Relaxed structures: HfTiN2

In HfTiN2, every Ti atom was replaced by V, Cr, Ge or Zr. Each began in the structure of HfTiN2, and the atoms and the lattice relaxed within its symmetry.

HfGeN2 (P4/mmm), unstable to distortion according to a learned potential, relaxed in PBE (VASP):
{"group": "P4/mmm", "cell": {"a": 3.219, "c": 4.611}, "sites": [["Ge", "1d", 0.5, 0.5, 0.5], ["Hf", "1a", 0, 0, 0], ["N", "1b", 0, 0, 0.5], ["N", "1c", 0.5, 0.5, 0]]}
